Relaxed structures: Nb2CN

One point defect at a time was put into Nb2CN: N-on-C antisite; C-on-N antisite; Nb vacancy (next to 6 N). The perfect cell has 32 atoms. Its lattice was held, and the atoms relaxed.

Nb2CN (P-6m2), relaxed in r2SCAN (our DFT code):
{"group": "P-6m2", "cell": {"a": 3.036, "c": 10.949}, "sites": [["C", "2g", 0, 0, 0.1271], ["N", "2g", 0, 0, 0.3778], ["Nb", "1e", "2/3", "1/3", 0], ["Nb", "1f", "2/3", "1/3", 0.5], ["Nb", "2h", "1/3", "2/3", 0.2452]]}

Nb2CN (P-6m2), relaxed in PBEsol+D3(BJ)-ATM (our DFT code):
{"group": "P-6m2", "cell": {"a": 3.001, "c": 10.786}, "sites": [["C", "2g", 0, 0, 0.127], ["N", "2g", 0, 0, 0.3778], ["Nb", "1e", "2/3", "1/3", 0], ["Nb", "1f", "2/3", "1/3", 0.5], ["Nb", "2h", "1/3", "2/3", 0.2461]]}

A neutral N-on-C antisite in Nb2CN (P-6m2), 32-atom cell, relaxed in r2SCAN (our DFT code):
{"group": "P3m1", "cell": {"a": 6.073, "c": 10.949}, "sites": [["C", "1a", 0, 0, 0.1258], ["C", "3d", 0.0001, 0.5001, 0.8732], ["C", "3d", 0.5006, 0.0013, 0.1266], ["N", "1a", 0, 0, 0.3776], ["N", "1a", 0, 0, 0.6236], ["N", "1a", 0, 0, 0.8726], ["N", "3d", 0.0018, 0.5009, 0.6228], ["N", "3d", 0.5001, 0.0002, 0.3776], ["Nb", "1b", "1/3", "2/3", 0.4992], ["Nb", "1b", "1/3", "2/3", 0.9994], ["Nb", "1c", "2/3", "1/3", 0.2454], ["Nb", "1c", "2/3", "1/3", 0.7554], ["Nb", "3d", 0.1668, 0.3335, 0.2453], ["Nb", "3d", 0.1672, 0.3345, 0.7533], ["Nb", "3d", 0.3332, 0.1666, 0.5001], ["Nb", "3d", 0.3342, 0.1671, 0.0015]]}

A neutral N-on-C antisite in Nb2CN (P-6m2), 32-atom cell, relaxed in PBEsol (Quantum ESPRESSO):
{"group": "P3m1", "cell": {"a": 6.036, "c": 10.84}, "sites": [["C", "1a", 0, 0, 0.1261], ["C", "3d", 0.0001, 0.5001, 0.8731], ["C", "3d", 0.5005, 0.0011, 0.1266], ["N", "1a", 0, 0, 0.3778], ["N", "1a", 0, 0, 0.6234], ["N", "1a", 0, 0, 0.8724], ["N", "3d", 0.0017, 0.5008, 0.6228], ["N", "3d", 0.5001, 0.0003, 0.3777], ["Nb", "1b", "1/3", "2/3", 0.4993], ["Nb", "1b", "1/3", "2/3", 0.9996], ["Nb", "1c", "2/3", "1/3", 0.246], ["Nb", "1c", "2/3", "1/3", 0.7545], ["Nb", "3d", 0.1668, 0.3335, 0.2461], ["Nb", "3d", 0.167, 0.3341, 0.7528], ["Nb", "3d", 0.3332, 0.1666, 0.5001], ["Nb", "3d", 0.3336, 0.1668, 0.0011]]}

A neutral N-on-C antisite in Nb2CN (P-6m2), 32-atom cell, relaxed in PBEsol+D3(BJ)-ATM (our DFT code):
{"group": "P3m1", "cell": {"a": 6.002, "c": 10.786}, "sites": [["C", "1a", 0, 0, 0.1262], ["C", "3d", 0.0001, 0.5, 0.8731], ["C", "3d", 0.5005, 0.001, 0.1265], ["N", "1a", 0, 0, 0.3778], ["N", "1a", 0, 0, 0.6234], ["N", "1a", 0, 0, 0.8724], ["N", "3d", 0.0016, 0.5008, 0.6228], ["N", "3d", 0.5001, 0.0003, 0.3777], ["Nb", "1b", "1/3", "2/3", 0.4994], ["Nb", "1b", "1/3", "2/3", 0.9997], ["Nb", "1c", "2/3", "1/3", 0.2461], ["Nb", "1c", "2/3", "1/3", 0.7542], ["Nb", "3d", 0.1668, 0.3336, 0.2464], ["Nb", "3d", 0.167, 0.334, 0.7527], ["Nb", "3d", 0.3332, 0.1666, 0.5001], ["Nb", "3d", 0.3334, 0.1667, 0.001]]}

A neutral C-on-N antisite in Nb2CN (P-6m2), 32-atom cell, relaxed in r2SCAN (our DFT code):
{"group": "P3m1", "cell": {"a": 6.073, "c": 10.949}, "sites": [["C", "1a", 0, 0, 0.1272], ["C", "1a", 0, 0, 0.6227], ["C", "1a", 0, 0, 0.8736], ["C", "3d", 0.5, 0, 0.1273], ["C", "3d", 0.5007, 0.0014, 0.8732], ["N", "1a", 0, 0, 0.3766], ["N", "3d", 0.0004, 0.5002, 0.6222], ["N", "3d", 0.0019, 0.5009, 0.3774], ["Nb", "1b", "1/3", "2/3", 0.4996], ["Nb", "1b", "1/3", "2/3", 0.9995], ["Nb", "1c", "2/3", "1/3", 0.2459], ["Nb", "1c", "2/3", "1/3", 0.7551], ["Nb", "3d", 0.1663, 0.3326, 0.7532], ["Nb", "3d", 0.167, 0.3339, 0.2453], ["Nb", "3d", 0.3323, 0.1661, 0.5013], ["Nb", "3d", 0.3334, 0.1667, 0.9999]]}

A neutral C-on-N antisite in Nb2CN (P-6m2), 32-atom cell, relaxed in PBEsol (Quantum ESPRESSO):
{"group": "P3m1", "cell": {"a": 6.036, "c": 10.84}, "sites": [["C", "1a", 0, 0, 0.1272], ["C", "1a", 0, 0, 0.6228], ["C", "1a", 0, 0, 0.8734], ["C", "3d", 0.5, 0.0001, 0.1273], ["C", "3d", 0.5007, 0.0013, 0.8733], ["N", "1a", 0, 0, 0.3768], ["N", "3d", 0.0004, 0.5002, 0.6221], ["N", "3d", 0.0018, 0.5009, 0.3775], ["Nb", "1b", "1/3", "2/3", 0.4997], ["Nb", "1b", "1/3", "2/3", 0.9998], ["Nb", "1c", "2/3", "1/3", 0.2466], ["Nb", "1c", "2/3", "1/3", 0.7542], ["Nb", "3d", 0.1666, 0.3331, 0.7527], ["Nb", "3d", 0.1669, 0.3338, 0.2461], ["Nb", "3d", 0.3327, 0.1663, 0.5011], ["Nb", "3d", 0.3333, 0.1667, 0.9999]]}

A neutral C-on-N antisite in Nb2CN (P-6m2), 32-atom cell, relaxed in PBEsol+D3(BJ)-ATM (our DFT code):
{"group": "P3m1", "cell": {"a": 6.002, "c": 10.786}, "sites": [["C", "1b", "1/3", "2/3", 0.1272], ["C", "1b", "1/3", "2/3", 0.6227], ["C", "1b", "1/3", "2/3", 0.8734], ["C", "3d", 0.332, 0.166, 0.8733], ["C", "3d", 0.3333, 0.1666, 0.1273], ["N", "1b", "1/3", "2/3", 0.3767], ["N", "3d", 0.3337, 0.1669, 0.6221], ["N", "3d", 0.3351, 0.1675, 0.3774], ["Nb", "1a", 0, 0, 0.2468], ["Nb", "1a", 0, 0, 0.7538], ["Nb", "1c", "2/3", "1/3", 0.4998], ["Nb", "1c", "2/3", "1/3", 0.9999], ["Nb", "3d", 0.0002, 0.5001, 0.7525], ["Nb", "3d", 0.1667, 0.3333, 0.9999], ["Nb", "3d", 0.167, 0.334, 0.501], ["Nb", "3d", 0.5002, 0.0005, 0.2463]]}

A neutral Nb vacancy (next to 6 N) in Nb2CN (P-6m2), 32-atom cell, relaxed in r2SCAN (our DFT code):
{"group": "P-6m2", "cell": {"a": 6.073, "c": 10.949}, "sites": [["C", "2i", "2/3", "1/3", 0.1295], ["C", "6n", 0.1651, 0.3302, 0.1276], ["N", "2i", "2/3", "1/3", 0.381], ["N", "6n", 0.1756, 0.3512, 0.3759], ["Nb", "1a", 0, 0, 0], ["Nb", "2h", "1/3", "2/3", 0.2438], ["Nb", "3j", 0.5017, 0.0034, 0], ["Nb", "3k", 0.0167, 0.5084, 0.5], ["Nb", "6n", 0.3292, 0.1646, 0.2511]]}

A neutral Nb vacancy (next to 6 N) in Nb2CN (P-6m2), 32-atom cell, relaxed in PBEsol (Quantum ESPRESSO):
{"group": "P-6m2", "cell": {"a": 6.036, "c": 10.84}, "sites": [["C", "2i", "2/3", "1/3", 0.1298], ["C", "6n", 0.165, 0.3301, 0.1275], ["N", "2i", "2/3", "1/3", 0.3807], ["N", "6n", 0.1746, 0.3493, 0.3758], ["Nb", "1a", 0, 0, 0], ["Nb", "2h", "1/3", "2/3", 0.2444], ["Nb", "3j", 0.5017, 0.0033, 0], ["Nb", "3k", 0.0136, 0.5068, 0.5], ["Nb", "6n", 0.3294, 0.1647, 0.252]]}

A neutral Nb vacancy (next to 6 N) in Nb2CN (P-6m2), 32-atom cell, relaxed in PBEsol+D3(BJ)-ATM (our DFT code):
{"group": "P-6m2", "cell": {"a": 6.002, "c": 10.786}, "sites": [["C", "2i", "2/3", "1/3", 0.1298], ["C", "6n", 0.165, 0.3301, 0.1275], ["N", "2i", "2/3", "1/3", 0.3807], ["N", "6n", 0.1739, 0.3478, 0.3761], ["Nb", "1a", 0, 0, 0], ["Nb", "2h", "1/3", "2/3", 0.2447], ["Nb", "3j", 0.5015, 0.003, 0], ["Nb", "3k", 0.013, 0.5065, 0.5], ["Nb", "6n", 0.3294, 0.1647, 0.2522]]}
